Relaxed structures: Ca5Pt2

Films of Ca5Pt2 with (001) faces were cut to different thicknesses. Each has the bulk's composition, and bare surfaces. The in-plane lattice was held at the bulk's, and all atoms relaxed.

Ca5Pt2 (C2/c), relaxed in r2SCAN:
{"group": "C2/c", "cell": {"a": 16.119, "b": 6.67, "c": 7.623, "beta": 97.47}, "sites": [["Ca", "4e", 0, 0.0716, 0.75], ["Ca", "8f", 0.0891, 0.3931, 0.4172], ["Ca", "8f", 0.2171, 0.0776, 0.8229], ["Pt", "8f", 0.1109, 0.2143, 0.0837]]}

Ca5Pt2 (C2/c), relaxed in PBEsol:
{"group": "C2/c", "cell": {"a": 15.937, "b": 6.561, "c": 7.563, "beta": 97.55}, "sites": [["Ca", "4e", 0, 0.0751, 0.25], ["Ca", "8f", 0.0888, 0.3897, 0.9185], ["Ca", "8f", 0.2177, 0.0786, 0.3222], ["Pt", "8f", 0.1107, 0.2128, 0.5832]]}

The (001) surface of Ca5Pt2 (C2/c), 3.7 Å film, relaxed in r2SCAN:
7
Lattice="6.6713 -0.0009 0 -3.3345 8.0561 0 0 0 15.5249" pbc="T T F"
Ca 1.093 7.024 6.02
Ca 3.116 2.715 7.212
Pt 5.449 1.172 7.545
Ca -2.451 7.303 7.765
Pt 2.119 5.376 7.982
Ca -0.218 3.834 8.307
Ca 1.09 7.58 9.507

The (001) surface of Ca5Pt2 (C2/c), 3.7 Å film, relaxed in PBEsol:
7
Lattice="6.5605 -0.0011 0 -3.2793 7.97 0 0 0 15.5249" pbc="T T F"
Ca 1.111 6.966 6.024
Ca 2.998 2.639 7.237
Pt 5.369 1.166 7.558
Ca -2.377 7.227 7.764
Pt 2.1 5.311 7.971
Ca -0.281 3.842 8.28
Ca 1.108 7.478 9.504

The (001) surface of Ca5Pt2 (C2/c), 7.5 Å film, relaxed in r2SCAN:
14
Lattice="6.6713 -0.0009 0 -3.3345 8.0561 0 0 0 19.2703" pbc="T T F"
Ca 0.763 6.394 6.472
Pt 5.218 1.116 6.829
Ca 3.811 3.676 7.073
Ca -2.846 7.391 7.887
Ca 0.494 2.668 8.33
Pt 1.969 5.295 8.8
Ca 4.052 0.563 9.241
Ca -0.717 5.484 10.03
Pt 1.366 0.752 10.47
Ca 2.84 3.379 10.94
Ca 2.847 6.713 11.383
Ca -0.477 2.371 12.197
Pt -1.884 4.932 12.441
Ca -0.763 7.709 12.798

The (001) surface of Ca5Pt2 (C2/c), 7.5 Å film, relaxed in PBEsol:
14
Lattice="6.5605 -0.0011 0 -3.2793 7.97 0 0 0 19.2703" pbc="T T F"
Ca 0.751 6.33 6.496
Pt 5.122 1.103 6.849
Ca 3.741 3.636 7.098
Ca -2.776 7.32 7.887
Ca 0.484 2.65 8.343
Pt 1.945 5.251 8.816
Ca 4.008 0.547 9.254
Ca -0.729 5.435 10.016
Pt 1.334 0.731 10.455
Ca 2.795 3.332 10.927
Ca 2.776 6.632 11.383
Ca -0.462 2.346 12.172
Pt -1.843 4.879 12.422
Ca -0.751 7.623 12.774

The (001) surface of Ca5Pt2 (C2/c), 11.2 Å film, relaxed in r2SCAN:
21
Lattice="6.6713 -0.0009 0 -3.3345 8.0561 0 0 0 23.015" pbc="T T F"
Ca 0.754 6.353 6.46
Pt 5.247 1.088 6.752
Ca 3.803 3.65 7.074
Ca -2.84 7.344 7.882
Ca 0.471 2.679 8.265
Pt 1.941 5.284 8.8
Ca 4.078 0.527 9.144
Ca -0.679 5.504 10.177
Pt 1.412 0.722 10.312
Ca 2.802 3.396 10.898
Ca 2.898 6.799 11.507
Ca -0.533 2.148 12.118
Pt -1.921 4.821 12.702
Ca 2.655 0.042 12.837
Ca 0.741 5.018 13.874
Pt 5.274 0.262 14.215
Ca 3.805 2.866 14.75
Ca 3.832 6.257 15.132
Ca 0.464 1.897 15.941
Pt 1.913 4.458 16.266
Ca 0.754 7.248 16.555

The (001) surface of Ca5Pt2 (C2/c), 11.2 Å film, relaxed in PBEsol:
21
Lattice="6.5605 -0.0011 0 -3.2793 7.97 0 0 0 23.015" pbc="T T F"
Ca 0.747 6.298 6.502
Pt 5.151 1.082 6.794
Ca 3.733 3.615 7.129
Ca -2.763 7.28 7.888
Ca 0.461 2.668 8.298
Pt 1.916 5.254 8.84
Ca 4.038 0.516 9.185
Ca -0.695 5.454 10.183
Pt 1.377 0.715 10.315
Ca 2.75 3.35 10.908
Ca 2.83 6.726 11.507
Ca -0.529 2.136 12.107
Pt -1.902 4.77 12.699
Ca 2.583 0.032 12.831
Ca 0.757 4.97 13.833
Pt 5.195 0.232 14.174
Ca 3.74 2.818 14.718
Ca 3.797 6.175 15.127
Ca 0.451 1.872 15.886
Pt 1.871 4.404 16.223
Ca 0.747 7.158 16.513
